Relaxed structures: GdCo3B2

In GdCo3B2, a fraction x of the Gd atoms was replaced by La. Every composition used one cell of 12 atoms with 2 of these sites, and the atoms and the lattice relaxed.

GdCo3B2 (P6/mmm), spin-polarized, relaxed in PBEsol (our DFT code):
{"group": "P6/mmm", "cell": {"a": 4.976, "c": 2.963}, "sites": [["B", "2c", "1/3", "2/3", 0], ["Co", "3g", 0, 0.5, 0.5], ["Gd", "1a", 0, 0, 0]]}

GdCo3B2 (P6/mmm), spin-polarized, relaxed in LDA+U (VASP):
{"group": "P6/mmm", "cell": {"a": 4.942, "c": 2.948}, "sites": [["B", "2c", "1/3", "2/3", 0], ["Co", "3g", 0, 0.5, 0.5], ["Gd", "1a", 0, 0, 0]]}

GdCo3B2 (P6/mmm), spin-polarized, relaxed in BEEF-vdW (VASP):
{"group": "P6/mmm", "cell": {"a": 5.049, "c": 3.009}, "sites": [["B", "2c", "1/3", "2/3", 0], ["Co", "3g", 0, 0.5, 0.5], ["Gd", "1a", 0, 0, 0]]}

GdCo3B2 (P6/mmm), spin-polarized, relaxed in r2SCAN (our DFT code):
{"group": "P6/mmm", "cell": {"a": 5.057, "c": 2.925}, "sites": [["B", "2c", "1/3", "2/3", 0], ["Co", "3g", 0, 0.5, 0.5], ["Gd", "1a", 0, 0, 0]]}

GdCo3B2 (P6/mmm), spin-polarized, relaxed in HISS (our DFT code):
{"group": "P6/mmm", "cell": {"a": 5.056, "c": 2.926}, "sites": [["B", "2c", "1/3", "2/3", 0], ["Co", "3g", 0, 0.5, 0.5], ["Gd", "1a", 0, 0, 0]]}

GdCo3B2 (P6/mmm), spin-polarized, relaxed in HSE06 (our DFT code):
{"group": "P6/mmm", "cell": {"a": 5.052, "c": 2.928}, "sites": [["B", "2c", "1/3", "2/3", 0], ["Co", "3g", 0, 0.5, 0.5], ["Gd", "1a", 0, 0, 0]]}

LaGdCo6B4 (P6/mmm), spin-polarized, relaxed in LDA+U (VASP):
{"group": "P6/mmm", "cell": {"a": 4.993, "c": 5.891}, "sites": [["B", "2c", "1/3", "2/3", 0], ["B", "2d", "1/3", "2/3", 0.5], ["Co", "6i", 0, 0.5, 0.2535], ["Gd", "1b", 0, 0, 0.5], ["La", "1a", 0, 0, 0]]}

LaGdCo6B4 (P6/mmm), spin-polarized, relaxed in BEEF-vdW (VASP):
{"group": "P6/mmm", "cell": {"a": 5.103, "c": 6.027}, "sites": [["B", "2c", "1/3", "2/3", 0], ["B", "2d", "1/3", "2/3", 0.5], ["Co", "6i", 0, 0.5, 0.2541], ["Gd", "1b", 0, 0, 0.5], ["La", "1a", 0, 0, 0]]}

LaGdCo6B4 (P6/mmm), spin-polarized, relaxed in r2SCAN (our DFT code) (doubtful):
{"group": "P6/mmm", "cell": {"a": 5.118, "c": 5.855}, "sites": [["B", "2c", "1/3", "2/3", 0], ["B", "2d", "1/3", "2/3", 0.5], ["Co", "6i", 0, 0.5, 0.2532], ["Gd", "1b", 0, 0, 0.5], ["La", "1a", 0, 0, 0]]}

LaGdCo6B4 (P6/mmm), spin-polarized, relaxed in HISS (our DFT code) (doubtful):
{"group": "P6/mmm", "cell": {"a": 5.115, "c": 5.867}, "sites": [["B", "2c", "1/3", "2/3", 0], ["B", "2d", "1/3", "2/3", 0.5], ["Co", "6i", 0, 0.5, 0.2521], ["Gd", "1b", 0, 0, 0.5], ["La", "1a", 0, 0, 0]]}

LaGdCo6B4 (P6/mmm), spin-polarized, relaxed in HSE06 (our DFT code) (doubtful):
{"group": "P6/mmm", "cell": {"a": 5.098, "c": 5.888}, "sites": [["B", "2c", "1/3", "2/3", 0], ["B", "2d", "1/3", "2/3", 0.5], ["Co", "6i", 0, 0.5, 0.2522], ["Gd", "1b", 0, 0, 0.5], ["La", "1a", 0, 0, 0]]}

LaCo3B2 (P6/mmm), relaxed in PBEsol (our DFT code):
{"group": "P6/mmm", "cell": {"a": 5.09, "c": 2.96}, "sites": [["B", "2c", "1/3", "2/3", 0], ["Co", "3g", 0, 0.5, 0.5], ["La", "1a", 0, 0, 0]]}

LaCo3B2 (P6/mmm), relaxed in LDA+U (VASP):
{"group": "P6/mmm", "cell": {"a": 5.051, "c": 2.936}, "sites": [["B", "2c", "1/3", "2/3", 0], ["Co", "3g", 0, 0.5, 0.5], ["La", "1a", 0, 0, 0]]}

LaCo3B2 (P6/mmm), relaxed in r2SCAN (our DFT code):
{"group": "P6/mmm", "cell": {"a": 5.152, "c": 2.945}, "sites": [["B", "2c", "1/3", "2/3", 0], ["Co", "3g", 0, 0.5, 0.5], ["La", "1a", 0, 0, 0]]}

LaCo3B2 (P6/mmm), relaxed in HSE06 (our DFT code):
{"group": "P6/mmm", "cell": {"a": 5.227, "c": 2.817}, "sites": [["B", "2c", "1/3", "2/3", 0], ["Co", "3g", 0, 0.5, 0.5], ["La", "1a", 0, 0, 0]]}
